Computed properties of HfCrTiN3 (Imm2)

HfCrTiN3 was derived from HfZrTiN3 (Imm2; itself made from TiN by substitution) by replacing Zr by Cr.

Method
We optimised the atoms and lattice with plane-wave PBE in Quantum ESPRESSO, keeping the symmetry. For comparison we relaxed it with the machine-learned potential SevenNet-0.

Computing times, on virtual CPUs of a shared server
Method | k-points | One run
PBE (Quantum ESPRESSO) | 12×12×12 | 3.3 min on 16 CPUs
SevenNet-0 | n/a | under 1 s on 1 CPU
One run is the wall time to compute the 6-atom cell from scratch, at fixed geometry with those k-points, plus any analysis of its bands, orbitals and charges, which differs between methods.

The density of states is a broadened average over interpolated bands, and can be 20% or more from the value at the Fermi level itself. The spins were started parallel, and another order may lie lower.

Structure
The crystal is orthorhombic (Imm2). Its primitive cell in POSCAR format:
HfCrTiN3
1.0
-3.0729 0 0
0 4.3672 0
1.5365 -2.1836 -4.5589
N Ti Cr Hf
3 1 1 1
Direct
0.6593 0.1593 0.3186
0.3352 0.8352 0.6704
0.0047 0.5047 0.0094
0.6597 0.6597 0.3195
0.005 0.005 0.0101
0.336 0.336 0.672

Properties
Formation energy (eV/atom): PBE gives −1.290, SevenNet-0 gives −1.320
Spin moment per atom (μB): PBE gives 0.35
Volume per atom (Å³): PBE gives 10.20, SevenNet-0 gives 10.21
Bulk modulus (GPa): SevenNet-0 gives 261
Density of states at E_F (states/eV per atom): PBE gives 0.35

It has no band gap in PBE, and the states at the Fermi level are mainly Ti d and Cr d.

Stability
At 0 K, SevenNet-0 finds no imaginary vibration in a supercell of 48 atoms.